PbWO3 (Cmmm)

PbWO3 was modelled from SrMoO3 (Imma) by replacing Mo by W, then replacing Sr by Pb.

How was it computed?
PBEsol: plane-wave DFT (VASP), gave the structure
SevenNet-0: machine-learned potential, relaxed for itself
r2SCAN-L: meta-GGA DFT (VASP), relaxed for itself

Computing times, on virtual CPUs of a shared Intel Xeon server
Method | k-points | One run
PBEsol (VASP) | 8×8×8 | 3.1 min on 2 CPUs
r2SCAN (VASP) | 8×8×8 | 2.6 min on 8 CPUs
r2SCAN-L (VASP) | 8×8×8 | 1.7 min on 4 CPUs
RPA@r2SCAN (VASP) | n/a | 82 min on 16 CPUs
SevenNet-0 | n/a | under 1 s on 1 CPU
One run is the wall time to compute the 10-atom cell from scratch, at fixed geometry with those k-points, plus any analysis of its bands, orbitals and charges, which differs between methods. The RPA's time for a cell covers about twenty starts of its program, on the primitive cell and several k-meshes, which count as one run.

A machine-learned potential finds that this structure, once disturbed, distorts and gains at least 42 meV per atom. The relaxed crystal lies within 0.1 Å of the higher symmetry Pm-3m. In a test of crystals so near a higher symmetry, about one in twenty had stopped over 1 meV per atom short of its minimum. r2SCAN-L is an orbital-free form of r2SCAN, which takes the density's Laplacian in place of the kinetic energy density. The density of states is a broadened average over interpolated bands, and can be 20% or more from the value at the Fermi level itself.

Where are the atoms?
{"space_group": "Cmmm (No. 65)", "abc_angstrom": [5.635, 5.652, 3.991], "angles": [90, 90, 90], "sites": [["O", "2d", 0, 0, 0.5], ["O", "4e", 0.25, 0.25, 0], ["Pb", "2c", 0, 0.5, 0.5], ["W", "2a", 0, 0, 0]]}

What is known of its stability?
At 0 K, SevenNet-0 finds it unstable, with imaginary vibration at the zone centre (down to 169i cm⁻¹). The RPA's numerical error is about 5 meV per atom in a crystal with a clear gap and 15 in one without, or at times three times that, so it doesn't resolve smaller differences. In RPA@r2SCAN (VASP), at the PBEsol geometry and so with some strain energy, this crystal's formation energy from the elements is −1.598 eV/atom.

What does the calculation predict?
Method | Formation energy (eV/atom) | Volume per atom (Å³) | Bulk modulus (GPa) | Density of states within 0.4 eV of E_F (states/eV per atom)
PBEsol | −1.614 | 12.71 | n/a | 0.41
SevenNet-0 | n/a | 14.08 | 154 | n/a
r2SCAN-L | n/a | 13.01 | n/a | 0.44

It has no band gap in PBEsol.